Relaxed structures: CsHF2

The outermost plane of F on both faces of a (100) film of CsHF2 was replaced by Cl or Br. The film has 24 atoms in its cell. They relaxed, at the in-plane lattice that an earlier step gave it.

A (100) film of CsHF2, about 9 Å thick (on the ordered crystal's own axes), relaxed in PBEsol (GPAW):
24
Lattice="6.1066 0 0 0 7.7049 0 0 0 20.7302" pbc="T T F"
F 5.159 0 6.68
F 0.948 3.852 6.68
H 6.035 0 7.338
H 0.072 3.852 7.338
Cs 3.053 1.926 7.365
Cs 3.053 5.779 7.365
F 0.884 0 8.085
F 5.223 3.852 8.085
F 3.863 0 9.554
F 2.243 3.852 9.554
H 3.053 0 10.365
Cs 0 1.926 10.365
H 3.053 3.852 10.365
Cs 0 5.779 10.365
F 2.243 0 11.176
F 3.863 3.852 11.176
F 5.223 0 12.645
F 0.884 3.852 12.645
H 0.072 0 13.392
Cs 3.053 1.926 13.365
H 6.035 3.852 13.392
Cs 3.053 5.779 13.365
F 0.948 0 14.05
F 5.159 3.852 14.05

A (100) film of CsHF2, about 9 Å thick (on the ordered crystal's own axes), with Cl for the outermost F, relaxed in PBEsol (GPAW):
24
Lattice="6.1066 0 0 0 7.7049 0 0 0 20.37" pbc="T T F"
Cl 5.518 0 5.836
Cl 0.589 3.852 5.836
Cs 3.053 1.926 6.993
Cs 3.053 5.779 6.993
H 0.306 0 7.191
H 5.801 3.852 7.191
F 0.963 0 8.058
F 5.144 3.852 8.058
F 3.831 0 9.336
F 2.275 3.852 9.336
H 3.053 0 10.185
Cs 0 1.926 10.185
H 3.053 3.852 10.185
Cs 0 5.779 10.185
F 2.275 0 11.034
F 3.831 3.852 11.034
F 5.144 0 12.312
F 0.963 3.852 12.312
H 5.801 0 13.179
H 0.306 3.852 13.179
Cs 3.053 1.926 13.377
Cs 3.053 5.779 13.377
Cl 0.589 0 14.534
Cl 5.518 3.852 14.534

A (100) film of CsHF2, about 9 Å thick (on the ordered crystal's own axes), with Br for the outermost F, relaxed in PBEsol (GPAW):
24
Lattice="6.1066 0 0 0 7.7049 0 0 0 20.37" pbc="T T F"
Br 5.658 0 5.632
Br 0.449 3.852 5.632
Cs 3.053 1.926 6.92
Cs 3.053 5.779 6.92
H 0.401 0 7.222
H 5.706 3.852 7.222
F 0.995 0 8.104
F 5.112 3.852 8.104
F 3.825 0 9.328
F 2.282 3.852 9.328
H 3.053 0 10.185
Cs 0 1.926 10.185
H 3.053 3.852 10.185
Cs 0 5.779 10.185
F 2.282 0 11.042
F 3.825 3.852 11.042
F 5.112 0 12.266
F 0.995 3.852 12.266
H 5.706 0 13.148
H 0.401 3.852 13.148
Cs 3.053 1.926 13.45
Cs 3.053 5.779 13.45
Br 0.449 0 14.738
Br 5.658 3.852 14.738
